Computed properties of CdHgZn2Te4 (Aem2)

CdHgZn2Te4 was built from HgZnSe2 (Pmn21) by replacing 50% of the Hg by Cd in an ordered pattern, then replacing Se by Te, then rearranging the Zn and Cd atoms into a pattern of space group Cm.

VASP relaxed the cell in HSE06, with PBE PAW potentials (Zn, Cd, Te_GW, Hg), a 450 eV cutoff, Gaussian smearing of 0.02 eV, 25% exact exchange screened at 0.2 1/Å, and energies, forces and stresses corrected to twice the k-points along each axis by r2SCAN's change. A copy was also relaxed with r2SCAN (VASP).

Computing times, on virtual CPUs of a shared Intel Xeon server
Method | k-points | One run
HSE06 (VASP) | 2×2×2 | not given
r2SCAN (VASP) | 4×4×3 | not given
TASK (GPAW) | 4×4×3 | 13 min on 8 CPUs
CAM-B3LYP (VASP) | 2×2×2 | not given
One run is the wall time to compute the 16-atom cell from scratch, at fixed geometry with those k-points, plus any analysis of its bands, orbitals and charges, which differs between methods. Semilocal runs correct the energies, forces and stresses of HSE06 (VASP) for a coarse k-mesh, and a single run's time leaves them out.

Spin-orbit coupling is left out of the properties listed below, though the crystal holds Hg and Te. The HSE06 k-mesh is coarse, which can put its gap about 0.05 eV off.

Method | Band gap (eV) | Formation energy (eV/atom) | Volume per atom (Å³)
HSE06 | 1.29 | −0.515 | 32.00
r2SCAN | 0.88 | −0.465 | 31.76

In HSE06 the gap is direct in this ordered cell; the valence edge is mainly Te p; the conduction edge is mainly Te s and Zn s. CAM-B3LYP typically makes a semiconductor's gap 2.5 eV too wide. The hybrid CAM-B3LYP in the program VASP disagrees on the band gap, giving 3.67 eV. PBEsol in the program VASP disagrees on the band gap, giving 0.44 eV.

At 0 K, the machine-learned potential MACE-MPA-0+D3(BJ) finds no imaginary vibration at the zone centre.

data_CdHgZn2Te4
_symmetry_space_group_name_H-M 'Aem2'
_symmetry_Int_Tables_number 39
_cell_length_a 8.991
_cell_length_b 8.986
_cell_length_c 12.672
_cell_angle_alpha 90
_cell_angle_beta 90
_cell_angle_gamma 90
loop_
_atom_site_label
_atom_site_fract_x
_atom_site_fract_y
_atom_site_fract_z
Zn1 0.7406 0.25 0.2513
Cd1 0.2569 0.25 0.2511
Zn2 0.5 0 0.0012
Te1 0.5107 0.25 0.1181
Te2 0.7382 0.0113 0.3763
Te3 0.0123 0.25 0.6355
Hg1 0 0 0.0007